Relaxed structures: Al2O3

In Al2O3, every Al atom was replaced by Ga or In. Each began in the structure of Al2O3, and the atoms and the lattice relaxed within its symmetry.

Ga2O3 (R-3c), held on the lattice of Al2O3, relaxed in PBE (Quantum ESPRESSO):
{"group": "R-3c", "cell": {"a": 4.815, "c": 13.138}, "sites": [["Ga", "12c", 0, 0, 0.1447], ["O", "18e", 0, 0.3034, 0.25]]}
